Crystal record: IrPb (Pm-3m)

This crystal was modelled from RhPb (P6/mmm) by replacing Rh by Ir, then relaxing it anew from the CsCl type structure.

How was it computed?
We optimised the atoms and lattice with plane-wave r2SCAN in VASP, keeping the symmetry. For comparison we relaxed it with PBEsol (VASP) and the machine-learned potential PET-OMAD-S.

Computing times, on virtual CPUs of a shared Intel Xeon server
Method | k-points | One run
r2SCAN (VASP) | 12×12×12 | not given
r2SCAN (GPAW) | 12×12×12 | 56 s on 2 CPUs
PBEsol (VASP) | 12×12×12 | not given
MS2 (GPAW) | 12×12×12 | 53 s on 2 CPUs
PET-OMAD-S | n/a | under 1 s on 1 CPU
One run is the wall time to compute the 2-atom cell from scratch, at fixed geometry with those k-points, plus any analysis of its bands, orbitals and charges, which differs between methods.

A machine-learned potential finds that this structure, once disturbed, distorts and gains at least 272 meV per atom. The Fermi velocity is from interpolated bands, which at times puts it 10 to 20% too low. The density of states is a broadened average over interpolated bands, and can be 20% or more from the value at the Fermi level itself.

Where are the atoms?
Cubic, Pm-3m (No. 221), with a = 3.372 Å
Ir 1a (0, 0, 0)
Pb 1b (1/2, 1/2, 1/2)

What does the calculation predict?
Property | r2SCAN | PBEsol | PET-OMAD-S
Formation energy (eV/atom) | 0.605 | 0.613 | 0.589
Volume per atom (Å³) | 19.17 | 18.77 | 18.83
Density of states at E_F (states/eV per atom) | 1.30 | 1.34 | n/a
Highest phonon at Γ (cm⁻¹) | n/a | 103 | 104
Mean Fermi velocity (10⁵ m/s) | 3.7 | 3.6 | n/a

It has no band gap in r2SCAN, and the states at the Fermi level are mainly Ir d. Local-orbital PBEsol in the program CP2K disagrees on the formation energy, giving 0.837 eV/atom.

What is known of its stability?
At 0 K, PBEsol finds no imaginary vibration at the zone centre, though local-orbital PBEsol in the program CP2K finds it unstable against strain. In r2SCAN another structure, of space group P6/mmm, lies 364 meV/atom lower.